Crystal record: Hf3SnSe6Te2 (Cm)

The starting structure is that of HfSe2 (P-3m1), with 1/4 of the Se replaced by Te and 1/4 of the Hf replaced by Sn in one ordered arrangement.

r2SCAN+D3(BJ): meta-GGA DFT (our DFT code), gave the structure
HSE06+D3(BJ): hybrid DFT (our DFT code), at the r2SCAN+D3(BJ) geometry
rVV10: plane-wave DFT (our DFT code), relaxed for itself
BEEF-vdW: plane-wave DFT (VASP), at the r2SCAN+D3(BJ) geometry

Computing times, on virtual CPUs of a shared AMD EPYC server
Method | k-points | One run
r2SCAN+D3(BJ) (our DFT code) | 8×8×8 | 3 min on 8 CPUs
r2SCAN+D3(BJ) (VASP) | 8×8×8 | not given
rVV10 (our DFT code) | 8×8×8 | 4.5 min on 6 CPUs
BEEF-vdW (VASP) | 8×8×8 | not given
OFR2 (VASP) | 8×8×8 | not given
r2SCAN+D3(BJ)+SOC (our DFT code) | 8×8×8 | 5.8 min on 16 CPUs
HSE06+D3(BJ) (our DFT code) | 8×8×8 | 5.3 min on 16 CPUs
One run is the wall time to compute the 12-atom cell from scratch, at fixed geometry with those k-points, plus any analysis of its bands, orbitals and charges, which differs between methods.

HSE06+D3(BJ) tends to make a metal's bands too wide and its moments too large, so a GGA is often nearer to measurement. BEEF-vdW is a GGA with nonlocal correlation for dispersion forces, fitted with surface chemistry in mind. The density of states is a broadened average over interpolated bands, and can be 20% or more from the value at the Fermi level itself.

Property | r2SCAN+D3(BJ) | HSE06+D3(BJ) | rVV10 | BEEF-vdW
Formation energy (eV/atom) | −1.121 | n/a | −0.901 | n/a
Volume per atom (Å³) | 27.37 | n/a | 27.93 | n/a
Density of states within 0.4 eV of E_F (states/eV per atom) | 0.16 | 0.10 | 0.32 | 0.21

It has no band gap in r2SCAN+D3(BJ), and the states at the Fermi level are mainly Te p and Se p. It has none in HSE06+D3(BJ) either.

data_Hf3SnSe6Te2
_symmetry_space_group_name_H-M 'Cm'
_symmetry_Int_Tables_number 8
_cell_length_a 14.447
_cell_length_b 3.814
_cell_length_c 13.384
_cell_angle_alpha 90
_cell_angle_beta 117.05
_cell_angle_gamma 90
loop_
_atom_site_label
_atom_site_fract_x
_atom_site_fract_y
_atom_site_fract_z
Se1 0.8733 0 0.7646
Se2 0.6211 0 0.4839
Se3 0.3808 0 0.526
Se4 0.8804 0 0.2772
Se5 0.6098 0 0.9707
Se6 0.3753 0 0.0212
Sn1 0.503 0 0.2548
Te1 0.1393 0 0.7398
Te2 0.1369 0 0.2256
Hf1 0.9852 0 0.985
Hf2 0.4941 0 0.7486
Hf3 0.0007 0 0.5027